Crystal record: Y6CoCu5 (Immm)

The starting structure is a calculated one from the Alexandria database (agm006132584).

We optimised the atoms and lattice with plane-wave r2SCAN in our DFT code, keeping the symmetry. We then ran the hybrid HSE06 (our DFT code) on the result. For comparison we relaxed it with PBEsol (our DFT code) and the machine-learned potential MACE-MPA-0.

Computing times, on virtual CPUs of a shared AMD EPYC server
Method | k-points | One run
r2SCAN (our DFT code) | 7×7×7 | 2.6 min on 1 CPU
r2SCAN (VASP) | 7×7×7 | not given
PBEsol (our DFT code) | 7×7×7 | 74 s on 1 CPU
r2SCAN+rVV10 (our DFT code) | 7×7×7 | 62 s on 2 CPUs
HSE06 (our DFT code) | 7×7×7 | 84 s on 16 CPUs
HSE12 (our DFT code) | 7×7×7 | 78 s on 16 CPUs
MACE-MPA-0 | n/a | under 1 s on 1 CPU
One run is the wall time to compute the 12-atom cell from scratch, at fixed geometry with those k-points, plus any analysis of its bands, orbitals and charges, which differs between methods.

The properties listed below are for a state with no moment on Co. HSE06 tends to make a metal's bands too wide and its moments too large, so a GGA is often nearer to measurement. The density of states is a broadened average over interpolated bands, and can be 20% or more from the value at the Fermi level itself.

{"space_group": "Immm (No. 71)", "abc_angstrom": [4.866, 6.879, 14.585], "angles": [90, 90, 90], "sites": [["Co", "2b", 0.5, 0, 0], ["Cu", "2c", 0, 0, 0.5], ["Cu", "4i", 0, 0, 0.1666], ["Cu", "4j", 0, 0.5, 0.1653], ["Y", "4g", 0, 0.2432, 0], ["Y", "8l", 0, 0.254, 0.3365]]}

At 0 K, PBEsol finds no imaginary vibration at the zone centre.

Property | r2SCAN | HSE06 | PBEsol | MACE-MPA-0
Formation energy (eV/atom) | −0.194 | n/a | −0.204 | −0.224
Volume per atom (Å³) | 20.34 | n/a | 19.66 | 20.87
Bulk modulus (GPa) | n/a | n/a | 81 | 71
Density of states within 0.4 eV of E_F (states/eV per atom) | 0.66 | 0.55 | 0.71 | n/a
Shear modulus (GPa) | n/a | n/a | 37 | 33
Debye temperature from elasticity (K) | n/a | n/a | 297 | 284
Highest phonon at Γ (cm⁻¹) | n/a | n/a | 178 | 143

It has no band gap in r2SCAN. It has none in HSE06 or HSE12 either.